Relaxed structures: AcLaTl2Te3Se

Biaxial strain was applied to AcLaTl2Te3Se in the (001) plane. Positive strain is tensile. Indices refer to the conventional cell of the ordered crystal (C2/m). The atoms and the rest of the lattice relaxed, so that the only stress is the imposed one.

AcLaTl2Te3Se (C2/m), relaxed in HSE06:
{"group": "C2/m", "cell": {"a": 16.196, "b": 9.344, "c": 9.754, "beta": 123.99}, "sites": [["Ac", "4i", 0.2457, 0.5, 0.4961], ["La", "4h", 0, 0.2624, 0.5], ["Se", "4i", 0.0165, 0.5, 0.3096], ["Te", "4i", 0.0041, 0, 0.2728], ["Te", "8j", 0.2411, 0.25, 0.7312], ["Tl", "4g", 0, 0.2481, 0], ["Tl", "4i", 0.2454, 0.5, 0.9962]]}

AcLaTl2Te3Se (C2/m), relaxed in PBEsol:
{"group": "C2/m", "cell": {"a": 15.932, "b": 9.183, "c": 9.537, "beta": 124.23}, "sites": [["Ac", "4i", 0.2459, 0, 0.4958], ["La", "4h", 0, 0.2395, 0.5], ["Se", "4i", 0.0141, 0, 0.3031], ["Te", "4i", 0.0015, 0.5, 0.2661], ["Te", "8j", 0.2425, 0.2497, 0.7366], ["Tl", "4g", 0, 0.2457, 0], ["Tl", "4i", 0.2423, 0, 0.9929]]}

AcLaTl2Te3Se (C2/m), relaxed in r2SCAN:
{"group": "C2/m", "cell": {"a": 16.229, "b": 9.359, "c": 9.731, "beta": 124.14}, "sites": [["Ac", "4i", 0.246, 0.5, 0.4964], ["La", "4h", 0, 0.2614, 0.5], ["Se", "4i", 0.016, 0.5, 0.308], ["Te", "4i", 0.0032, 0, 0.2699], ["Te", "8j", 0.2415, 0.25, 0.7327], ["Tl", "4g", 0, 0.2526, 0], ["Tl", "4i", 0.2433, 0.5, 0.9942]]}

AcLaTl2Te3Se (C2/m), -1% biaxial strain in the (001) plane, relaxed in HSE06:
{"group": "C2/m", "cell": {"a": 16.033, "b": 9.25, "c": 9.784, "beta": 123.48}, "sites": [["Ac", "4i", 0.2462, 0.5, 0.4966], ["La", "4h", 0, 0.2615, 0.5], ["Se", "4i", 0.0163, 0.5, 0.3088], ["Te", "4i", 0.0034, 0, 0.2711], ["Te", "8j", 0.2413, 0.25, 0.732], ["Tl", "4g", 0, 0.2504, 0], ["Tl", "4i", 0.2442, 0.5, 0.9949]]}

AcLaTl2Te3Se (C2/m), -1% biaxial strain in the (001) plane, relaxed in PBEsol:
{"group": "C2/m", "cell": {"a": 15.773, "b": 9.091, "c": 9.574, "beta": 123.69}, "sites": [["Ac", "4i", 0.2465, 0.5, 0.4965], ["La", "4h", 0, 0.2598, 0.5], ["Se", "4i", 0.0139, 0.5, 0.3025], ["Te", "4i", 0.0007, 0, 0.2642], ["Te", "8j", 0.2427, 0.2503, 0.7375], ["Tl", "4g", 0, 0.2563, 0], ["Tl", "4i", 0.2413, 0.5, 0.992]]}

AcLaTl2Te3Se (C2/m), -1% biaxial strain in the (001) plane, relaxed in r2SCAN:
{"group": "C2/m", "cell": {"a": 16.066, "b": 9.266, "c": 9.764, "beta": 123.61}, "sites": [["Ac", "4i", 0.2465, 0.5, 0.497], ["La", "4h", 0, 0.2606, 0.5], ["Se", "4i", 0.0159, 0.5, 0.3074], ["Te", "4i", 0.0024, 0, 0.2683], ["Te", "8j", 0.2417, 0.25, 0.7335], ["Tl", "4g", 0, 0.2547, 0], ["Tl", "4i", 0.2422, 0.5, 0.9931]]}

AcLaTl2Te3Se (C2/m), -0.5% biaxial strain in the (001) plane, relaxed in HSE06:
{"group": "C2/m", "cell": {"a": 16.114, "b": 9.297, "c": 9.769, "beta": 123.73}, "sites": [["Ac", "4i", 0.2459, 0, 0.4964], ["La", "4h", 0, 0.2381, 0.5], ["Se", "4i", 0.0164, 0, 0.3091], ["Te", "4i", 0.0038, 0.5, 0.2719], ["Te", "8j", 0.2412, 0.25, 0.7316], ["Tl", "4g", 0, 0.2507, 0], ["Tl", "4i", 0.2448, 0, 0.9956]]}

AcLaTl2Te3Se (C2/m), -0.5% biaxial strain in the (001) plane, relaxed in PBEsol:
{"group": "C2/m", "cell": {"a": 15.853, "b": 9.137, "c": 9.555, "beta": 123.96}, "sites": [["Ac", "4i", 0.2462, 0.5, 0.4961], ["La", "4h", 0, 0.2601, 0.5], ["Se", "4i", 0.014, 0.5, 0.3028], ["Te", "4i", 0.0011, 0, 0.2652], ["Te", "8j", 0.2426, 0.2503, 0.737], ["Tl", "4g", 0, 0.2553, 0], ["Tl", "4i", 0.2418, 0.5, 0.9925]]}

AcLaTl2Te3Se (C2/m), -0.5% biaxial strain in the (001) plane, relaxed in r2SCAN:
{"group": "C2/m", "cell": {"a": 16.147, "b": 9.313, "c": 9.747, "beta": 123.87}, "sites": [["Ac", "4i", 0.2462, 0.5, 0.4967], ["La", "4h", 0, 0.261, 0.5], ["Se", "4i", 0.016, 0.5, 0.3077], ["Te", "4i", 0.0028, 0, 0.2691], ["Te", "8j", 0.2416, 0.25, 0.7331], ["Tl", "4g", 0, 0.2537, 0], ["Tl", "4i", 0.2428, 0.5, 0.9936]]}

AcLaTl2Te3Se (C2/m), +0.5% biaxial strain in the (001) plane, relaxed in HSE06:
{"group": "C2/m", "cell": {"a": 16.276, "b": 9.391, "c": 9.739, "beta": 124.24}, "sites": [["Ac", "4i", 0.2454, 0, 0.4958], ["La", "4h", 0, 0.2371, 0.5], ["Se", "4i", 0.0166, 0, 0.31], ["Te", "4i", 0.0045, 0.5, 0.2736], ["Te", "8j", 0.241, 0.25, 0.7307], ["Tl", "4g", 0, 0.2532, 0], ["Tl", "4i", 0.246, 0, 0.9969]]}

AcLaTl2Te3Se (C2/m), +0.5% biaxial strain in the (001) plane, relaxed in PBEsol:
{"group": "C2/m", "cell": {"a": 16.012, "b": 9.228, "c": 9.518, "beta": 124.51}, "sites": [["Ac", "4i", 0.2456, 0.5, 0.4954], ["La", "4h", 0, 0.2609, 0.5], ["Se", "4i", 0.0141, 0.5, 0.3034], ["Te", "4i", 0.0019, 0, 0.267], ["Te", "8j", 0.2424, 0.2503, 0.7362], ["Tl", "4g", 0, 0.2532, 0], ["Tl", "4i", 0.2428, 0.5, 0.9934]]}

AcLaTl2Te3Se (C2/m), +0.5% biaxial strain in the (001) plane, relaxed in r2SCAN:
{"group": "C2/m", "cell": {"a": 16.309, "b": 9.407, "c": 9.713, "beta": 124.4}, "sites": [["Ac", "4i", 0.2457, 0, 0.4962], ["La", "4h", 0, 0.2382, 0.5], ["Se", "4i", 0.0161, 0, 0.3083], ["Te", "4i", 0.0035, 0.5, 0.2707], ["Te", "8j", 0.2414, 0.2501, 0.7323], ["Tl", "4g", 0, 0.2486, 0], ["Tl", "4i", 0.2439, 0, 0.9947]]}

AcLaTl2Te3Se (C2/m), +1% biaxial strain in the (001) plane, relaxed in HSE06:
{"group": "C2/m", "cell": {"a": 16.357, "b": 9.437, "c": 9.724, "beta": 124.5}, "sites": [["Ac", "4i", 0.2452, 0.5, 0.4955], ["La", "4h", 0, 0.2634, 0.5], ["Se", "4i", 0.0167, 0.5, 0.3104], ["Te", "4i", 0.0049, 0, 0.2744], ["Te", "8j", 0.2409, 0.25, 0.7303], ["Tl", "4g", 0, 0.2455, 0], ["Tl", "4i", 0.2467, 0.5, 0.9975]]}

AcLaTl2Te3Se (C2/m), +1% biaxial strain in the (001) plane, relaxed in PBEsol:
{"group": "C2/m", "cell": {"a": 16.092, "b": 9.274, "c": 9.499, "beta": 124.79}, "sites": [["Ac", "4i", 0.2453, 0.5, 0.4951], ["La", "4h", 0, 0.2614, 0.5], ["Se", "4i", 0.0142, 0.5, 0.3038], ["Te", "4i", 0.0023, 0, 0.268], ["Te", "8j", 0.2423, 0.2503, 0.7358], ["Tl", "4g", 0, 0.2521, 0], ["Tl", "4i", 0.2433, 0.5, 0.9939]]}

AcLaTl2Te3Se (C2/m), +1% biaxial strain in the (001) plane, relaxed in r2SCAN:
{"group": "C2/m", "cell": {"a": 16.39, "b": 9.453, "c": 9.696, "beta": 124.67}, "sites": [["Ac", "4i", 0.2455, 0, 0.4958], ["La", "4h", 0, 0.2377, 0.5], ["Se", "4i", 0.0162, 0, 0.3086], ["Te", "4i", 0.0038, 0.5, 0.2715], ["Te", "8j", 0.2413, 0.2501, 0.7319], ["Tl", "4g", 0, 0.2498, 0], ["Tl", "4i", 0.2445, 0, 0.9953]]}

AcLaTl2Te3Se (C2/m), +1% biaxial strain in the (001) plane, other dimensions held, relaxed in HSE06:
{"group": "C2/m", "cell": {"a": 16.357, "b": 9.437, "c": 9.785, "beta": 124.25}, "sites": [["Ac", "4i", 0.2452, 0.5, 0.4957], ["La", "4h", 0, 0.2637, 0.5], ["Se", "4i", 0.0173, 0.5, 0.3121], ["Te", "4i", 0.0052, 0, 0.2754], ["Te", "8j", 0.2406, 0.2499, 0.7294], ["Tl", "4g", 0, 0.2439, 0], ["Tl", "4i", 0.2473, 0.5, 0.9983]]}

AcLaTl2Te3Se (C2/m), +1% biaxial strain in the (001) plane, other dimensions held, relaxed in PBEsol:
{"group": "C2/m", "cell": {"a": 16.092, "b": 9.274, "c": 9.567, "beta": 124.5}, "sites": [["Ac", "4i", 0.2453, 0.5, 0.4952], ["La", "4h", 0, 0.2616, 0.5], ["Se", "4i", 0.0148, 0.5, 0.3054], ["Te", "4i", 0.0027, 0, 0.2692], ["Te", "8j", 0.242, 0.2503, 0.7348], ["Tl", "4g", 0, 0.2502, 0], ["Tl", "4i", 0.2439, 0.5, 0.9944]]}

AcLaTl2Te3Se (C2/m), +1% biaxial strain in the (001) plane, other dimensions held, relaxed in r2SCAN:
{"group": "C2/m", "cell": {"a": 16.39, "b": 9.453, "c": 9.762, "beta": 124.41}, "sites": [["Ac", "4i", 0.2454, 0.5, 0.4958], ["La", "4h", 0, 0.2626, 0.5], ["Se", "4i", 0.0167, 0.5, 0.3102], ["Te", "4i", 0.0043, 0, 0.2726], ["Te", "8j", 0.241, 0.25, 0.731], ["Tl", "4g", 0, 0.2483, 0], ["Tl", "4i", 0.2451, 0.5, 0.9959]]}
